Relaxed structures: Hg3SeTe2

In Hg3SeTe2, a fraction x of the Se atoms was replaced by S. Every composition used one cell of 12 atoms with 2 of these sites, and the atoms and the lattice relaxed.

Hg3SeTe2 (C2), relaxed in HSE06 (doubtful: two programs disagree under PBEsol):
{"group": "C2", "cell": {"a": 7.96, "b": 4.792, "c": 10.211, "beta": 92.47}, "sites": [["Hg", "2b", 0, 0.3085, 0.5], ["Hg", "4c", 0.1341, 0.8542, 0.1617], ["Se", "2a", 0, 0.522, 0], ["Te", "4c", 0.2473, 0.7306, 0.6664]]}
